Relaxed structures: MoWO6

Biaxial strain was applied to MoWO6 in the (001) plane. Positive strain is tensile. The atoms and the rest of the lattice relaxed, so that the only stress is the imposed one.

MoWO6 (P4/mmm), +0.5% biaxial strain in the (001) plane, relaxed in PBE (VASP):
{"group": "P4/mmm", "cell": {"a": 5.439, "c": 3.824}, "sites": [["Mo", "1a", 0, 0, 0], ["O", "1b", 0, 0, 0.5], ["O", "1d", 0.5, 0.5, 0.5], ["O", "4j", 0.2495, 0.2495, 0], ["W", "1c", 0.5, 0.5, 0]]}

MoWO6 (P4/mmm), +1% biaxial strain in the (001) plane, relaxed in PBE (VASP):
{"group": "P4/mmm", "cell": {"a": 5.466, "c": 3.821}, "sites": [["Mo", "1a", 0, 0, 0], ["O", "1b", 0, 0, 0.5], ["O", "1d", 0.5, 0.5, 0.5], ["O", "4j", 0.2495, 0.2495, 0], ["W", "1c", 0.5, 0.5, 0]]}

MoWO6 (P4/mmm), +1.5% biaxial strain in the (001) plane, relaxed in PBE (VASP):
{"group": "P4/mmm", "cell": {"a": 5.493, "c": 3.818}, "sites": [["Mo", "1a", 0, 0, 0], ["O", "1b", 0, 0, 0.5], ["O", "1d", 0.5, 0.5, 0.5], ["O", "4j", 0.2496, 0.2496, 0], ["W", "1c", 0.5, 0.5, 0]]}

MoWO6 (P4/mmm), +1.5% biaxial strain in the (001) plane, other dimensions held, relaxed in PBE (VASP):
{"group": "P4/mmm", "cell": {"a": 5.493, "c": 3.826}, "sites": [["Mo", "1a", 0, 0, 0], ["O", "1b", 0, 0, 0.5], ["O", "1d", 0.5, 0.5, 0.5], ["O", "4j", 0.2496, 0.2496, 0], ["W", "1c", 0.5, 0.5, 0]]}
